Relaxed structures: TaNbSi

In TaNbSi, every Si atom was replaced by C or Ge. Each began in the structure of TaNbSi, and the atoms and the lattice relaxed within its symmetry.

TaNbSi (Fmmm), relaxed in WC (GPAW):
{"group": "Fmmm", "cell": {"a": 5.075, "b": 8.692, "c": 8.694}, "sites": [["Nb", "8i", 0, 0, 0.3373], ["Si", "8f", 0.25, 0.25, 0.25], ["Ta", "8h", 0, 0.1628, 0]]}

TaNbSi (Fmmm), relaxed in MS1 (VASP):
{"group": "Fmmm", "cell": {"a": 5.094, "b": 8.684, "c": 8.696}, "sites": [["Nb", "8h", 0, 0.1637, 0.5], ["Si", "8f", 0.25, 0.25, 0.25], ["Ta", "8i", 0, 0, 0.1636]]}

TaNbSi (Fmmm), relaxed in HISS+SOC (our DFT code):
{"group": "Fmmm", "cell": {"a": 5.055, "b": 8.702, "c": 8.709}, "sites": [["Nb", "8h", 0, 0.1646, 0.5], ["Si", "8f", 0.25, 0.25, 0.25], ["Ta", "8i", 0, 0, 0.1645]]}

TaNbSi (Fmmm), relaxed in optB88-vdW (CP2K):
{"group": "Fmmm", "cell": {"a": 5.125, "b": 8.748, "c": 8.761}, "sites": [["Nb", "8h", 0, 0.1623, 0.5], ["Si", "8f", 0.25, 0.25, 0.25], ["Ta", "8i", 0, 0, 0.1626]]}

TaNbC (Fmmm), relaxed in PBEsol (our DFT code):
{"group": "Fmmm", "cell": {"a": 5.076, "b": 7.717, "c": 7.789}, "sites": [["C", "8f", 0.25, 0.25, 0.25], ["Nb", "8h", 0, 0.1756, 0.5], ["Ta", "8i", 0, 0, 0.1757]]}

TaNbC (Fmmm), relaxed in WC (GPAW):
{"group": "Fmmm", "cell": {"a": 5.085, "b": 7.727, "c": 7.788}, "sites": [["C", "8f", 0.25, 0.25, 0.25], ["Nb", "8h", 0, 0.1758, 0.5], ["Ta", "8i", 0, 0, 0.1758]]}

TaNbC (Fmmm), relaxed in MS1 (VASP):
{"group": "Fmmm", "cell": {"a": 5.062, "b": 7.772, "c": 7.826}, "sites": [["C", "8f", 0.25, 0.25, 0.25], ["Nb", "8h", 0, 0.1757, 0.5], ["Ta", "8i", 0, 0, 0.1755]]}

TaNbC (Fmmm), relaxed in r2SCAN+SOC (our DFT code):
{"group": "Fmmm", "cell": {"a": 5.099, "b": 7.772, "c": 7.851}, "sites": [["C", "8f", 0.25, 0.25, 0.25], ["Nb", "8h", 0, 0.175, 0.5], ["Ta", "8i", 0, 0, 0.1752]]}

TaNbC (Fmmm), relaxed in HSE06 (our DFT code):
{"group": "Fmmm", "cell": {"a": 5.073, "b": 7.757, "c": 7.827}, "sites": [["C", "8f", 0.25, 0.25, 0.25], ["Nb", "8h", 0, 0.1761, 0.5], ["Ta", "8i", 0, 0, 0.1759]]}

TaNbC (Fmmm), relaxed in HISS+SOC (our DFT code):
{"group": "Fmmm", "cell": {"a": 4.983, "b": 7.8, "c": 7.866}, "sites": [["C", "8f", 0.25, 0.25, 0.25], ["Nb", "8h", 0, 0.1742, 0.5], ["Ta", "8i", 0, 0, 0.174]]}

TaNbC (Fmmm), relaxed in optB88-vdW (CP2K):
{"group": "Fmmm", "cell": {"a": 5.156, "b": 7.747, "c": 7.845}, "sites": [["C", "8f", 0.25, 0.25, 0.25], ["Nb", "8h", 0, 0.1766, 0.5], ["Ta", "8i", 0, 0, 0.1767]]}

TaNbGe (Fmmm), relaxed in r2SCAN (our DFT code):
{"group": "Fmmm", "cell": {"a": 5.28, "b": 8.749, "c": 8.773}, "sites": [["Ge", "8f", 0.25, 0.25, 0.25], ["Nb", "8h", 0, 0.1608, 0.5], ["Ta", "8i", 0, 0, 0.1604]]}

TaNbGe (Fmmm), relaxed in PBEsol (our DFT code):
{"group": "Fmmm", "cell": {"a": 5.254, "b": 8.698, "c": 8.709}, "sites": [["Ge", "8f", 0.25, 0.25, 0.25], ["Nb", "8h", 0, 0.1602, 0.5], ["Ta", "8i", 0, 0, 0.1601]]}

TaNbGe (Fmmm), relaxed in WC (GPAW):
{"group": "Fmmm", "cell": {"a": 5.262, "b": 8.72, "c": 8.722}, "sites": [["Ge", "8f", 0.25, 0.25, 0.25], ["Nb", "8i", 0, 0, 0.3404], ["Ta", "8h", 0, 0.1596, 0]]}

TaNbGe (Fmmm), relaxed in r2SCAN+SOC (our DFT code):
{"group": "Fmmm", "cell": {"a": 5.27, "b": 8.757, "c": 8.778}, "sites": [["Ge", "8f", 0.25, 0.25, 0.25], ["Nb", "8h", 0, 0.1604, 0.5], ["Ta", "8i", 0, 0, 0.1605]]}

TaNbGe (Fmmm), relaxed in HSE06 (our DFT code):
{"group": "Fmmm", "cell": {"a": 5.243, "b": 8.761, "c": 8.768}, "sites": [["Ge", "8f", 0.25, 0.25, 0.25], ["Nb", "8h", 0, 0.1623, 0.5], ["Ta", "8i", 0, 0, 0.1619]]}

TaNbGe (Fmmm), relaxed in HISS+SOC (our DFT code):
{"group": "Fmmm", "cell": {"a": 5.214, "b": 8.747, "c": 8.762}, "sites": [["Ge", "8f", 0.25, 0.25, 0.25], ["Nb", "8h", 0, 0.1619, 0.5], ["Ta", "8i", 0, 0, 0.1619]]}

TaNbGe (Fmmm), held on the lattice of TaNbSi, relaxed in r2SCAN (our DFT code):
{"group": "Fmmm", "cell": {"a": 5.073, "b": 8.736, "c": 8.748}, "sites": [["Ge", "8f", 0.25, 0.25, 0.25], ["Nb", "8h", 0, 0.161, 0.5], ["Ta", "8i", 0, 0, 0.1607]]}

TaNbGe (Fmmm), held on the lattice of TaNbSi, relaxed in PBEsol (our DFT code):
{"group": "Fmmm", "cell": {"a": 5.068, "b": 8.677, "c": 8.681}, "sites": [["Ge", "8f", 0.25, 0.25, 0.25], ["Nb", "8h", 0, 0.1602, 0.5], ["Ta", "8i", 0, 0, 0.1601]]}

TaNbGe (Fmmm), held on the lattice of TaNbSi, relaxed in WC (GPAW):
{"group": "Fmmm", "cell": {"a": 5.076, "b": 8.691, "c": 8.694}, "sites": [["Ge", "8f", 0.25, 0.25, 0.25], ["Nb", "8i", 0, 0, 0.3404], ["Ta", "8h", 0, 0.1595, 0]]}

TaNbGe (Fmmm), held on the lattice of TaNbSi, relaxed in r2SCAN+SOC (our DFT code):
{"group": "Fmmm", "cell": {"a": 5.073, "b": 8.734, "c": 8.747}, "sites": [["Ge", "8f", 0.25, 0.25, 0.25], ["Nb", "8h", 0, 0.1606, 0.5], ["Ta", "8i", 0, 0, 0.1606]]}

TaNbGe (Fmmm), held on the lattice of TaNbSi, relaxed in HSE06 (our DFT code):
{"group": "Fmmm", "cell": {"a": 5.078, "b": 8.714, "c": 8.715}, "sites": [["Ge", "8f", 0.25, 0.25, 0.25], ["Nb", "8i", 0, 0, 0.3378], ["Ta", "8h", 0, 0.1618, 0]]}

TaNbGe (Fmmm), held on the lattice of TaNbSi, relaxed in HISS+SOC (our DFT code):
{"group": "Fmmm", "cell": {"a": 5.054, "b": 8.702, "c": 8.71}, "sites": [["Ge", "8f", 0.25, 0.25, 0.25], ["Nb", "8h", 0, 0.162, 0.5], ["Ta", "8i", 0, 0, 0.1618]]}
